Relaxed structures: Hg2MgSTe2

Films of Hg2MgSTe2 with (100) faces were cut to different thicknesses. Each has the bulk's composition, and bare surfaces. Indices refer to the conventional cell of the ordered crystal (Imm2). On the tetragonal axes of the simpler crystal in which Mg and Hg aren't told apart, (100) is of the type {100}. The in-plane lattice was held at the bulk's, and all atoms relaxed.

The (100) surface of Hg2MgSTe2 (Imm2), 4.5 Å film, relaxed in PBEsol (Quantum ESPRESSO):
12
Lattice="4.4777 0 0 0 18.3081 0 0 0 15.2332" pbc="T T F"
Te 0 4.45 5.545
Te 0 16.268 6.2
Mg 2.239 3.32 6.634
S 0 10.601 7.149
Hg 0 0.411 7.47
Hg 2.239 15.297 7.536
Hg 0 6.143 7.697
Hg 2.239 9.565 7.763
S 2.239 1.447 8.085
Mg 0 12.474 8.599
Te 2.239 7.114 9.033
Te 2.239 13.604 9.688

The (100) surface of Hg2MgSTe2 (Imm2), 6.7 Å film, relaxed in PBEsol (Quantum ESPRESSO):
18
Lattice="4.4777 0 0 0 18.3081 0 0 0 17.4663" pbc="T T F"
Te 0 4.342 6.175
Te 0 17.079 6.187
S 0 10.678 6.6
Hg 2.239 15.647 6.936
Mg 2.239 3.016 6.973
Hg 2.239 9.575 7.051
S 2.239 1.388 8.733
Hg 0 5.508 8.733
Te 2.239 7.331 8.733
Mg 0 11.837 8.733
Te 2.239 13.542 8.733
Hg 0 18.224 8.733
Hg 2.239 9.575 10.415
Mg 2.239 3.016 10.493
Hg 2.239 15.647 10.53
S 0 10.678 10.866
Te 0 4.342 11.292
Te 0 17.079 11.28

The (100) surface of Hg2MgSTe2 (Imm2), 8.9 Å film, relaxed in PBEsol (Quantum ESPRESSO):
24
Lattice="4.4777 0 0 0 18.3081 0 0 0 19.6995" pbc="T T F"
Te 0 3.814 6.217
S 0 10.905 6.301
Te 0 17.279 6.45
Hg 2.239 9.861 6.775
Hg 2.239 15.832 7.228
Mg 2.239 2.813 7.451
Hg 0 5.767 8.166
Te 2.239 7.504 8.303
Mg 0 12.021 8.454
Te 2.239 13.645 8.88
Hg 0 18.216 9.062
S 2.239 1.345 9.334
S 0 10.499 10.366
Hg 2.239 9.062 10.638
Te 0 4.491 10.819
Mg 2.239 2.867 11.245
Te 0 16.658 11.396
Hg 2.239 14.921 11.534
Mg 0 11.967 12.248
Hg 0 6.678 12.471
Hg 0 0.707 12.925
Te 2.239 8.125 13.249
S 2.239 1.751 13.398
Te 2.239 12.968 13.483
